Relaxed structures: CaCu3

Films of CaCu3 with (11-20) faces were cut to different thicknesses. Each has the bulk's composition, and bare surfaces. The in-plane lattice was held at the bulk's, and all atoms relaxed.

CaCu3 (R-3m), relaxed in PBEsol (VASP):
{"group": "R-3m", "cell": {"a": 4.113, "c": 14.447}, "sites": [["Ca", "3a", 0, 0, 0], ["Cu", "3b", 0, 0, 0.5], ["Cu", "6c", 0, 0, 0.195]]}

CaCu3 (R-3m), relaxed in optB88-vdW (SIESTA):
{"group": "R-3m", "cell": {"a": 4.166, "c": 14.5}, "sites": [["Ca", "3a", 0, 0, 0], ["Cu", "3b", 0, 0, 0.5], ["Cu", "6c", 0, 0, 0.1981]]}

The (11-20) surface of CaCu3 (R-3m), 4.1 Å film, relaxed in r2SCAN (VASP):
8
Lattice="6.8424 -0.0566 0 -1.8242 5.1449 0 0 0 15.0566" pbc="T T F"
Cu 4.538 0.523 6.537
Cu -0.912 2.572 6.511
Cu 0.48 4.565 6.537
Ca 2.509 2.544 6.659
Ca 0 0 8.397
Cu 3.421 -0.028 8.545
Cu 4.814 1.965 8.519
Cu 0.205 3.124 8.519

The (11-20) surface of CaCu3 (R-3m), 4.1 Å film, relaxed in PBEsol (VASP):
8
Lattice="6.7637 -0.0001 0 -1.7613 5.0723 0 0 0 15.0566" pbc="T T F"
Cu 4.509 0.535 6.54
Cu -0.881 2.536 6.509
Cu 0.493 4.537 6.54
Ca 2.501 2.536 6.659
Ca 0 0 8.398
Cu 3.382 0 8.548
Cu 4.756 2 8.516
Cu 0.247 3.072 8.516

The (11-20) surface of CaCu3 (R-3m), 4.1 Å film, relaxed in optB88-vdW (SIESTA):
8
Lattice="6.8186 0.0328 0 -1.7509 5.1056 0 0 0 15.0566" pbc="T T F"
Cu 4.574 0.542 6.495
Cu -0.875 2.553 6.514
Cu 0.493 4.597 6.495
Ca 2.534 2.569 6.654
Ca 0 0 8.403
Cu 3.409 0.016 8.543
Cu 4.778 2.06 8.562
Cu 0.29 3.078 8.562

The (11-20) surface of CaCu3 (R-3m), 6.2 Å film, relaxed in r2SCAN (VASP):
12
Lattice="6.8424 -0.0566 0 -1.8242 5.1449 0 0 0 17.1132" pbc="T T F"
Cu 4.522 0.542 6.523
Ca 2.509 2.544 6.541
Cu -0.912 2.572 6.538
Cu 0.497 4.546 6.523
Ca 0 0 8.557
Cu 3.421 -0.028 8.557
Cu 4.765 1.982 8.557
Cu 0.253 3.106 8.557
Cu 4.522 0.542 10.59
Ca 2.509 2.544 10.572
Cu -0.912 2.572 10.575
Cu 0.497 4.546 10.59

The (11-20) surface of CaCu3 (R-3m), 6.2 Å film, relaxed in PBEsol (VASP):
12
Lattice="6.7637 -0.0001 0 -1.7613 5.0723 0 0 0 17.1132" pbc="T T F"
Cu 4.498 0.551 6.528
Cu -0.881 2.536 6.536
Cu 0.504 4.521 6.528
Ca 2.501 2.536 6.562
Ca 0 0 8.557
Cu 3.382 0 8.557
Cu 4.719 2.01 8.557
Cu 0.284 3.062 8.557
Cu 4.498 0.551 10.585
Cu -0.881 2.536 10.577
Ca 2.501 2.536 10.551
Cu 0.504 4.521 10.585

The (11-20) surface of CaCu3 (R-3m), 6.2 Å film, relaxed in optB88-vdW (SIESTA):
12
Lattice="6.8186 0.0328 0 -1.7509 5.1056 0 0 0 17.1132" pbc="T T F"
Cu 4.561 0.551 6.479
Cu -0.875 2.553 6.513
Cu 0.507 4.587 6.479
Ca 2.534 2.569 6.55
Ca 0 0 8.557
Cu 3.409 0.016 8.557
Cu 4.742 2.071 8.557
Cu 0.326 3.068 8.557
Cu 4.561 0.551 10.634
Cu -0.875 2.553 10.6
Ca 2.534 2.569 10.563
Cu 0.507 4.587 10.634

The (11-20) surface of CaCu3 (R-3m), 8.2 Å film, relaxed in r2SCAN (VASP):
16
Lattice="6.8424 -0.0566 0 -1.8242 5.1449 0 0 0 19.1697" pbc="T T F"
Cu 4.521 0.538 6.537
Cu 0.497 4.55 6.537
Ca 2.509 2.544 6.575
Cu -0.912 2.572 6.552
Ca 0 0 8.504
Cu 3.421 -0.028 8.569
Cu 4.779 1.969 8.56
Cu 0.239 3.119 8.56
Cu 4.572 0.519 10.61
Cu -0.912 2.572 10.6
Cu 0.446 4.57 10.61
Ca 2.509 2.544 10.666
Ca 0 0 12.594
Cu 3.421 -0.028 12.618
Cu 4.83 1.949 12.633
Cu 0.188 3.139 12.633

The (11-20) surface of CaCu3 (R-3m), 8.2 Å film, relaxed in PBEsol (VASP):
16
Lattice="6.7637 -0.0001 0 -1.7613 5.0723 0 0 0 19.1697" pbc="T T F"
Cu 4.494 0.552 6.538
Cu -0.881 2.536 6.55
Cu 0.508 4.52 6.538
Ca 2.501 2.536 6.598
Ca 0 0 8.51
Cu 3.382 0 8.565
Cu 4.734 1.997 8.563
Cu 0.268 3.075 8.563
Cu 4.531 0.539 10.607
Cu -0.881 2.536 10.605
Cu 0.472 4.533 10.607
Ca 2.501 2.536 10.66
Ca 0 0 12.572
Cu 3.382 0 12.62
Cu 4.771 1.984 12.632
Cu 0.232 3.088 12.632

The (11-20) surface of CaCu3 (R-3m), 8.2 Å film, relaxed in optB88-vdW (SIESTA):
16
Lattice="6.8186 0.0328 0 -1.7509 5.1056 0 0 0 19.1697" pbc="T T F"
Cu 4.558 0.553 6.474
Cu -0.875 2.553 6.523
Cu 0.51 4.585 6.474
Ca 2.534 2.569 6.58
Ca 0 0 8.503
Cu 3.409 0.016 8.543
Cu 4.754 2.064 8.558
Cu 0.313 3.074 8.558
Cu 4.598 0.538 10.612
Cu -0.875 2.553 10.627
Cu 0.47 4.601 10.612
Ca 2.534 2.569 10.667
Ca 0 0 12.59
Cu 3.409 0.016 12.647
Cu 4.795 2.049 12.695
Cu 0.273 3.09 12.695
